Relaxed structures: NbMo5PtAg

In NbMo5PtAg, one Ag atom in 4 was replaced by In or Au. All runs used one cell of 32 atoms, in which the atoms and the lattice relaxed.

NbMo5PtAg (Pmm2), relaxed in HISS:
{"group": "Pmm2", "cell": {"a": 4.974, "b": 5.021, "c": 5.02}, "sites": [["Ag", "1a", 0, 0, 0.9908], ["Mo", "1b", 0, 0.5, 0.2513], ["Mo", "2e", 0.2592, 0, 0.4883], ["Mo", "2h", 0.5, 0.2612, 0.0143], ["Nb", "1b", 0, 0.5, 0.7433], ["Pt", "1d", 0.5, 0.5, 0.5092]]}

NbMo5PtAg (Pmm2), relaxed in HSE06:
{"group": "Pmm2", "cell": {"a": 4.987, "b": 5.022, "c": 5.031}, "sites": [["Ag", "1a", 0, 0, 0.994], ["Mo", "1b", 0, 0.5, 0.2516], ["Mo", "2e", 0.2567, 0, 0.4912], ["Mo", "2h", 0.5, 0.2595, 0.0108], ["Nb", "1b", 0, 0.5, 0.7448], ["Pt", "1d", 0.5, 0.5, 0.5055]]}

In substituting for Ag in NbMo5PtAg (Pmm2), 1 in 4, relaxed in r2SCAN:
{"group": "Imm2", "cell": {"a": 10.059, "b": 10.088, "c": 10.097}, "sites": [["Ag", "2a", 0, 0, 0.4988], ["Ag", "2b", 0, 0.5, 0.0037], ["Ag", "2b", 0, 0.5, 0.5038], ["In", "2a", 0, 0, 0.9983], ["Mo", "4c", 0.126, 0.5, 0.7548], ["Mo", "4c", 0.1263, 0.5, 0.2556], ["Mo", "4c", 0.1267, 0, 0.252], ["Mo", "4c", 0.1275, 0, 0.748], ["Mo", "4d", 0, 0.2512, 0.3754], ["Mo", "4d", 0, 0.2529, 0.8747], ["Mo", "8e", 0.2487, 0.3725, 0.4968], ["Mo", "8e", 0.2497, 0.1264, 0.4956], ["Nb", "4d", 0, 0.2488, 0.6266], ["Nb", "4d", 0, 0.252, 0.1279], ["Pt", "8e", 0.2498, 0.2496, 0.7489]]}

In substituting for Ag in NbMo5PtAg (Pmm2), 1 in 4, relaxed in PBEsol:
{"group": "Imm2", "cell": {"a": 10.004, "b": 10.017, "c": 10.025}, "sites": [["Ag", "2a", 0, 0, 0.4996], ["Ag", "2b", 0, 0.5, 0.0019], ["Ag", "2b", 0, 0.5, 0.502], ["In", "2a", 0, 0, 0.9994], ["Mo", "4c", 0.1256, 0.5, 0.7534], ["Mo", "4c", 0.1259, 0.5, 0.2539], ["Mo", "4c", 0.1263, 0, 0.2529], ["Mo", "4c", 0.1269, 0, 0.7486], ["Mo", "4d", 0, 0.2505, 0.3751], ["Mo", "4d", 0, 0.2522, 0.8744], ["Mo", "8e", 0.2484, 0.3733, 0.4974], ["Mo", "8e", 0.2497, 0.1257, 0.4965], ["Nb", "4d", 0, 0.2496, 0.6261], ["Nb", "4d", 0, 0.2528, 0.1272], ["Pt", "8e", 0.2499, 0.2497, 0.7496]]}

In substituting for Ag in NbMo5PtAg (Pmm2), 1 in 4, relaxed in HSE06:
{"group": "Imm2", "cell": {"a": 9.99, "b": 10.051, "c": 10.096}, "sites": [["Ag", "2a", 0, 0, 0.4907], ["Ag", "2b", 0, 0.5, 0.012], ["Ag", "2b", 0, 0.5, 0.5129], ["In", "2a", 0, 0, 0.9908], ["Mo", "4c", 0.1265, 0.5, 0.2626], ["Mo", "4c", 0.1272, 0.5, 0.7619], ["Mo", "4c", 0.1277, 0, 0.2454], ["Mo", "4c", 0.1289, 0, 0.7419], ["Mo", "4d", 0, 0.2571, 0.374], ["Mo", "4d", 0, 0.2579, 0.8738], ["Mo", "8e", 0.2488, 0.1292, 0.4955], ["Mo", "8e", 0.25, 0.3694, 0.4963], ["Nb", "4d", 0, 0.2431, 0.6271], ["Nb", "4d", 0, 0.2469, 0.1289], ["Pt", "8e", 0.2499, 0.2497, 0.7488]]}

Au substituting for Ag in NbMo5PtAg (Pmm2), 1 in 4, relaxed in r2SCAN:
{"group": "Imm2", "cell": {"a": 10.047, "b": 10.069, "c": 10.083}, "sites": [["Ag", "2a", 0, 0, 0.5021], ["Ag", "2b", 0, 0.5, 0.0015], ["Ag", "2b", 0, 0.5, 0.5012], ["Au", "2a", 0, 0, 0.0023], ["Mo", "4c", 0.1266, 0.5, 0.7529], ["Mo", "4c", 0.1272, 0.5, 0.253], ["Mo", "4c", 0.1272, 0, 0.753], ["Mo", "4c", 0.1272, 0, 0.2543], ["Mo", "4d", 0, 0.2497, 0.3744], ["Mo", "4d", 0, 0.2503, 0.8743], ["Mo", "8e", 0.2492, 0.3726, 0.4954], ["Mo", "8e", 0.2499, 0.3728, 0.9966], ["Nb", "4d", 0, 0.2503, 0.6265], ["Nb", "4d", 0, 0.2503, 0.1268], ["Pt", "8e", 0.2498, 0.2495, 0.2486]]}

Au substituting for Ag in NbMo5PtAg (Pmm2), 1 in 4, relaxed in PBEsol:
{"group": "Imm2", "cell": {"a": 9.988, "b": 10.0, "c": 10.013}, "sites": [["Ag", "2a", 0, 0, 0.5012], ["Ag", "2b", 0, 0.5, 0.0013], ["Ag", "2b", 0, 0.5, 0.5012], ["Au", "2a", 0, 0, 0.0014], ["Mo", "4c", 0.126, 0.5, 0.7528], ["Mo", "4c", 0.1263, 0.5, 0.2528], ["Mo", "4c", 0.1265, 0, 0.7524], ["Mo", "4c", 0.1266, 0, 0.2534], ["Mo", "4d", 0, 0.2499, 0.3745], ["Mo", "4d", 0, 0.2504, 0.8743], ["Mo", "8e", 0.2495, 0.3735, 0.4963], ["Mo", "8e", 0.25, 0.3737, 0.997], ["Nb", "4d", 0, 0.25, 0.6261], ["Nb", "4d", 0, 0.2501, 0.1264], ["Pt", "8e", 0.2499, 0.2498, 0.2492]]}

Au substituting for Ag in NbMo5PtAg (Pmm2), 1 in 4, relaxed in HISS:
{"group": "Imm2", "cell": {"a": 9.95, "b": 10.042, "c": 10.046}, "sites": [["Ag", "2a", 0, 0, 0.5043], ["Ag", "2b", 0, 0.5, 0.0075], ["Ag", "2b", 0, 0.5, 0.5067], ["Au", "2a", 0, 0, 0.0053], ["Mo", "4c", 0.1285, 0.5, 0.7575], ["Mo", "4c", 0.1295, 0, 0.257], ["Mo", "4c", 0.1296, 0, 0.7553], ["Mo", "4c", 0.1304, 0.5, 0.2583], ["Mo", "4d", 0, 0.2506, 0.3747], ["Mo", "4d", 0, 0.2514, 0.8745], ["Mo", "8e", 0.2494, 0.3693, 0.4896], ["Mo", "8e", 0.2499, 0.1302, 0.4935], ["Nb", "4d", 0, 0.2482, 0.1286], ["Nb", "4d", 0, 0.2494, 0.628], ["Pt", "8e", 0.2494, 0.2486, 0.244]]}

Au substituting for Ag in NbMo5PtAg (Pmm2), 1 in 4, relaxed in HSE06:
{"group": "Imm2", "cell": {"a": 9.977, "b": 10.041, "c": 10.061}, "sites": [["Ag", "2a", 0, 0, 0.5038], ["Ag", "2b", 0, 0.5, 0.0033], ["Ag", "2b", 0, 0.5, 0.5027], ["Au", "2a", 0, 0, 0.0042], ["Mo", "4c", 0.1275, 0.5, 0.7543], ["Mo", "4c", 0.1283, 0, 0.2559], ["Mo", "4c", 0.1285, 0, 0.7547], ["Mo", "4c", 0.1289, 0.5, 0.2545], ["Mo", "4d", 0, 0.2496, 0.3743], ["Mo", "4d", 0, 0.2503, 0.8741], ["Mo", "8e", 0.2491, 0.3703, 0.4929], ["Mo", "8e", 0.2498, 0.3706, 0.9955], ["Nb", "4d", 0, 0.2499, 0.1276], ["Nb", "4d", 0, 0.2505, 0.6271], ["Pt", "8e", 0.2497, 0.249, 0.2468]]}
